Monoclinic TiTa2SnSe8 from first principles

This crystal was modelled from HfTa2SnSe8 (P2/m; itself made from SnSe2 by substitution) by replacing Hf by Ti.

We optimised the atoms and lattice with plane-wave r2SCAN+rVV10 in VASP, keeping the symmetry. For comparison we relaxed it with rev-vdW-DF2 (VASP).

Computing times, on virtual CPUs of a shared AMD EPYC server
Method | k-points | One run
r2SCAN+rVV10 (VASP) | 4×8×3 | 4.5 min on 4 CPUs
rev-vdW-DF2 (VASP) | 4×8×3 | 2.5 min on 4 CPUs
r2SCAN (VASP) | 4×8×3 | 9.5 min on 1 CPU
HSE06 (VASP) | 2×5×2 | 11 min on 12 CPUs
One run is the wall time to compute the 12-atom cell from scratch, at fixed geometry with those k-points, plus any analysis of its bands, orbitals and charges, which differs between methods.

The density of states is a broadened average over interpolated bands, and can be 20% or more from the value at the Fermi level itself.

The crystal is monoclinic (P2/m). Its primitive cell in fractional coordinates:
a, b, c = 8.891, 3.591, 8.86 Å; α, β, γ = 90°, 91.85°, 90°
Se 0.522 0.5 0.725
Se 0.7125 0 0.0299
Se 0.2875 0 0.9701
Se 0.478 0.5 0.275
Se 0.0542 0.5 0.2059
Se 0.1969 0 0.5539
Se 0.8031 0 0.4461
Se 0.9458 0.5 0.7941
Sn 0.5 0 0.5
Ti 0 0 0
Ta 0.7728 0.5 0.2325
Ta 0.2272 0.5 0.7675

Property | Method and value
Formation energy (eV/atom) | r2SCAN+rVV10 gives −0.881, rev-vdW-DF2 gives −0.761
Volume per atom (Å³) | r2SCAN+rVV10 gives 23.56, rev-vdW-DF2 gives 23.21
Density of states within 0.4 eV of E_F (states/eV per atom) | r2SCAN+rVV10 gives 0.37, rev-vdW-DF2 gives 0.41

It has no band gap in r2SCAN+rVV10, and the states at the Fermi level are mainly Ta d and Ti d.